Computed properties of In2B2P3As (R3m)

In2B2P3As was derived from In2Ga2P3As (R3m; itself made from InP by substitution) by replacing Ga by B.

VASP relaxed the cell in r2SCAN, with PBE PAW potentials (B, P, As, In_d), a 520 eV cutoff, Gaussian smearing of 0.02 eV. A copy was also relaxed with PBEsol (Quantum ESPRESSO).

Computing times, on virtual CPUs of a shared Intel Xeon server
Method | k-points | One run
r2SCAN (VASP) | 7×7×7 | not given
PBEsol (Quantum ESPRESSO) | 7×7×7 | 2.9 min on 6 CPUs
One run is the wall time to compute the 8-atom cell from scratch, at fixed geometry with those k-points, plus any analysis of its bands, orbitals and charges, which differs between methods.

A machine-learned potential finds that this structure, once disturbed, distorts and gains at least 175 meV per atom. The formation energy's elemental references include orthorhombic P.

Method | Formation energy (eV/atom) | Volume per atom (Å³)
r2SCAN | 0.094 | 18.77
PBEsol | 0.168 | 17.93

It has no band gap in r2SCAN. mBJ in the program VASP has no result, as it failed a test of convergence. The machine-learned potential SevenNet-0 has no result, as its cell changes shape by over a third as it relaxes.

In r2SCAN it is unstable against its elements.

{"space_group": "R3m (No. 160, hexagonal axes)", "abc_angstrom": [3.702, 3.702, 37.955], "angles": [90, 90, 120], "sites": [["P", "3a", 0, 0, 0.0611], ["P", "3a", 0, 0, 0.7949], ["P", "3a", 0, 0, 0.3277], ["B", "3a", 0, 0, 0.0097], ["B", "3a", 0, 0, 0.7436], ["As", "3a", 0, 0, 0.5597], ["In", "3a", 0, 0, 0.4921], ["In", "3a", 0, 0, 0.2612]]}

B has 4 P at 1.95 to 2.22 Å.